Crystal record: Bi3SbO6 (Pc)

Bi3SbO6 was built from Bi2O3 (P21/c) by replacing 25% of the Bi by Sb in an ordered pattern.

Method
The geometry is from PBEsol (VASP, 520 eV cutoff) under symmetry constraints. Single-point runs followed with G0W0@r2SCAN (VASP). Values from the machine-learned potential SevenNet-0 follow a separate relaxation.

Computing times, on virtual CPUs of a shared Intel Xeon server
Method | k-points | One run
PBEsol (VASP) | 4×3×3 | 4.6 min on 2 CPUs
r2SCAN (VASP) | 4×3×3 | 5.9 min on 4 CPUs
HSE06 (VASP) | 2×2×2 | 6.9 min on 16 CPUs
G0W0@r2SCAN (VASP) | 2×2×2 | 23 min on 16 CPUs
evGW@r2SCAN (VASP) | 2×1×2 | 21 min on 16 CPUs
SevenNet-0 | n/a | under 1 s on 1 CPU
One run is the wall time to compute the 20-atom cell from scratch, at fixed geometry with those k-points, plus any analysis of its bands, orbitals and charges, which differs between methods.

The G0W0@r2SCAN gap is rough, as its basis and k-mesh aren't fully converged. Spin-orbit coupling is left out of the properties listed below, though the crystal holds Bi and Sb.

Properties
Band gap (eV): PBEsol gives 1.85, G0W0@r2SCAN gives 2.77
Formation energy (eV/atom): PBEsol gives −1.313, SevenNet-0 gives −1.272
Volume per atom (Å³): PBEsol gives 15.86, SevenNet-0 gives 16.99
Bulk modulus (GPa): SevenNet-0 gives 36

In PBEsol the gap is indirect; the valence edge is mainly O p; the conduction edge is mainly Bi p and O p. evGW@r2SCAN tends to overestimate gaps. The self-consistent evGW@r2SCAN in the program VASP gives a band gap of 2.99 eV.

Stability
At 0 K, SevenNet-0 finds no imaginary vibration in a supercell of 40 atoms.

Structure
data_Bi3SbO6
_symmetry_space_group_name_H-M 'Pc'
_symmetry_Int_Tables_number 7
_cell_length_a 5.824
_cell_length_b 7.951
_cell_length_c 7.491
_cell_angle_alpha 90
_cell_angle_beta 113.9
_cell_angle_gamma 90
loop_
_atom_site_label
_atom_site_fract_x
_atom_site_fract_y
_atom_site_fract_z
O1 0.2288 0.7136 0.496
O2 0.7525 0.2167 0.9954
O3 0.2619 0.285 0.3781
O4 0.7264 0.2076 0.628
O5 0.2837 0.0596 0.7043
O6 0.7265 0.4548 0.2973
Bi1 0.028 0.0634 0.8649
Bi2 0.9818 0.4402 0.1356
Sb1 0.4643 0.7078 0.2205
Bi3 0.5461 0.207 0.28